Monoclinic TaNb2Al12 from first principles

TaNb2Al12 was derived from MoAl4 (Cm) by replacing 66.7% of the Mo by Nb in an ordered pattern, then replacing Mo by Ta.

Structure relaxed by r2SCAN in the program VASP. Relaxed separately: the machine-learned potential PET-OMat-S.

Computing times, on virtual CPUs of a shared Intel Xeon server
Method | k-points | One run
r2SCAN (VASP) | 7×7×6 | 3.8 min on 8 CPUs
PET-OMat-S | n/a | under 1 s on 1 CPU
One run is the wall time to compute the 15-atom cell from scratch, at fixed geometry with those k-points, plus any analysis of its bands, orbitals and charges, which differs between methods.

The density of states is a broadened average over interpolated bands, and can be 20% or more from the value at the Fermi level itself.

The crystal is monoclinic (Cm). Its primitive cell in extended XYZ format, in Å:
15
Lattice="-8.9693 -2.6789 -0.0124 8.9693 -2.6789 -0.0124 0 0.9333 5.2231" pbc="T T T"
Al 0 -1.661 4.32
Al 0 -4.009 2.348
Al 2.183 -0.213 3.923
Al -2.183 -0.213 3.923
Al 4.209 -1.233 2.212
Al -4.209 -1.233 2.212
Al -2.295 -4.244 1.049
Al 2.295 -4.244 1.049
Al 1.393 -1.551 1.469
Al -1.393 -1.551 1.469
Al 4.45 -1.617 4.888
Al -4.45 -1.617 4.888
Ta 0 -4.291 5.054
Nb -2.385 -2.924 3.536
Nb 2.385 -2.924 3.536

Formation energy (eV/atom): r2SCAN gives −0.194, PET-OMat-S gives −0.187
Volume per atom (Å³): r2SCAN gives 16.72, PET-OMat-S gives 17.08
Bulk modulus (GPa): PET-OMat-S gives 99
Density of states within 0.4 eV of E_F (states/eV per atom): r2SCAN gives 0.39

It has no band gap in r2SCAN, and the states at the Fermi level are mainly Nb d and Al p.

At 0 K, PET-OMat-S finds no imaginary vibration in a supercell of 30 atoms.